NaScTiSnO6 (R3)

NaScTiSnO6 was built from NaScPb2O6 (R3) by replacing Pb by Ti, then replacing 50% of the Ti by Sn in an ordered pattern.

How was it computed?
HSE06: hybrid DFT (VASP), gave the structure
r2SCAN: meta-GGA DFT (VASP), relaxed for itself
RPA@r2SCAN: random-phase approximation (VASP), at the HSE06 geometry

Computing times, on virtual CPUs of a shared AMD EPYC server
Method | k-points | One run
HSE06 (VASP) | 3×3×3 | not given
r2SCAN (VASP) | 5×5×5 | not given
SCAN (VASP) | 5×5×5 | not given
TPSSh (VASP) | 3×3×3 | not given
RPA@r2SCAN (VASP) | n/a | not given
HSE06+BSE (VASP) | 5×5×5 | not given
PBEsol+DMFT (w2dynamics) | 8×8×8 | 10 min on 8 CPUs
One run is the wall time to compute the 10-atom cell from scratch, at fixed geometry with those k-points, plus any analysis of its bands, orbitals and charges, which differs between methods. Semilocal runs correct the energies, forces and stresses of HSE06 (VASP) for a coarse k-mesh, and a single run's time leaves them out. The time of a method with +BSE in its name includes its semilocal bands and screening, but not the run whose gap it borrows. The RPA's time for a cell covers about twenty starts of its program, on the primitive cell and several k-meshes, which count as one run. DMFT's k-points and times are for primitive cells, which can have fewer atoms, and one run covers its bands and all the iterations of its loop.

The RPA's numerical error is about 5 meV per atom in a crystal with a clear gap and 15 in one without, or at times three times that, so it doesn't resolve smaller differences. The HSE06 k-mesh is coarse, which can put its gap about 0.05 eV off.

Where are the atoms?
The crystal is trigonal (R3). Its primitive cell in fractional coordinates:
a, b, c = 5.609, 5.609, 5.609 Å; α, β, γ = 56.36°, 56.36°, 56.36°
O 0.4417 0.831 0.0984
O 0.0984 0.4417 0.831
O 0.831 0.0984 0.4417
O 0.9381 0.5364 0.3706
O 0.3706 0.9381 0.5364
O 0.5364 0.3706 0.9381
Na 0.9909 0.9909 0.9909
Sc 0.5058 0.5058 0.5058
Ti 0.2175 0.2175 0.2175
Sn 0.7185 0.7185 0.7185

What is known of its stability?
At 0 K, the machine-learned potential SevenNet-0 finds no imaginary vibration in a supercell of 80 atoms.

What does the calculation predict?
Method | Band gap (eV) | Formation energy (eV/atom) | Volume per atom (Å³) | Harmonic-mean electron mass (m_e)
HSE06 | 5.14 | −2.696 | 11.43 | n/a
r2SCAN | 3.87 | −2.840 | 11.49 | 1.365
RPA@r2SCAN | n/a | −2.789 | n/a | n/a

In HSE06 the gap is nearly direct. Dynamical mean-field theory (PBEsol+DMFT in w2dynamics; U = 4.6 eV and J = 0.57 eV on Ti d; a static U of 8 eV on O p) describes the paramagnet at 600 K. Such results depend on U and J, and a gap is typically 0.6 eV off. The paramagnet is an insulator, whose states are 1% Ti d just below the gap and 82% just above. It has a gap of about 4.9 eV and no large unscreened d moment. Excitons were added by the Bethe-Salpeter equation (HSE06+BSE, in VASP), on PBEsol bands moved rigidly to the gap of HSE06. In tests, such excitons' binding energies lay up to 35% above those of published calculations. The ions are held still. In a polar crystal their screening weakens the real binding, at times severalfold if it is well under 1 eV. The equation's k-mesh and limited bands can put its refractive index 5% off, or 10% near the absorption edge. HSE06's gap is often 1 to 3 eV too narrow in a wide-gap crystal, and about 1 eV in a thin film, which puts the excitons too low by as much, and an index up to 15% too high. In HSE06+BSE, the lowest direct exciton's binding energy is 0.90 eV, the lowest bright exciton's energy is 4.57 eV and the mean refractive index at 589 nm is 2.23. The binding energy counts from the smallest direct gap, and that exciton is dark or weak.